Computed properties of Zr4N4SO (Cm)

This crystal was built from Ti2N2O (Cmc21; itself made from Si2N2O by substitution) by replacing 50% of the O by S in an ordered pattern, then replacing Ti by Zr.

How was it computed?
PBE: plane-wave DFT (VASP), gave the structure
HSE06: hybrid DFT (VASP), at the PBE geometry
SevenNet-0+D3(BJ): machine-learned potential, relaxed for itself

Computing times, on virtual CPUs of a shared server
Method | k-points | One run
PBE (VASP) | 5×5×5 | 4.9 min on 1 CPU
SCAN (VASP) | 5×5×5 | 8.4 min on 2 CPUs
HSE06 (VASP) | 3×3×3 | 8.9 min on 8 CPUs
SevenNet-0+D3(BJ) | n/a | under 1 s on 1 CPU
One run is the wall time to compute the 10-atom cell from scratch, at fixed geometry with those k-points, plus any analysis of its bands, orbitals and charges, which differs between methods.

An atom moved by 0.9 Å as the cell relaxed, so its bonds may not be those that it was built with. The formation energy's elemental references include the S8 molecule.

Where are the atoms?
Monoclinic, Cm (No. 8), with a = 5.543 Å, b = 11.296 Å, c = 5.529 Å, β = 97.7°
N 4b (0.037, 0.2709, 0.589), 4b (0.044, 0.2190, 0.087)
S 2a (0.568, 0, 0.138)
O 2a (0.166, 0, 0.701)
Zr 4b (0.273, 0.3186, 0.324), 4b (0.280, 0.1640, 0.824)

What does the calculation predict?
Property | Method and value
Band gap (eV) | PBE gives 2.01, HSE06 gives 3.10
Formation energy (eV/atom) | PBE gives −1.824, SevenNet-0+D3(BJ) gives −1.795
Volume per atom (Å³) | PBE gives 17.15, SevenNet-0+D3(BJ) gives 16.10
Bulk modulus (GPa) | SevenNet-0+D3(BJ) gives 71
Harmonic-mean electron mass (m_e) | PBE gives 0.654
Harmonic-mean hole mass (m_e) | PBE gives 0.78

In PBE the gap is direct; the valence edge is mainly N p; the conduction edge is mainly Zr d.

What is known of its stability?
At 0 K, SevenNet-0+D3(BJ) finds a vibration that is very soft or unstable.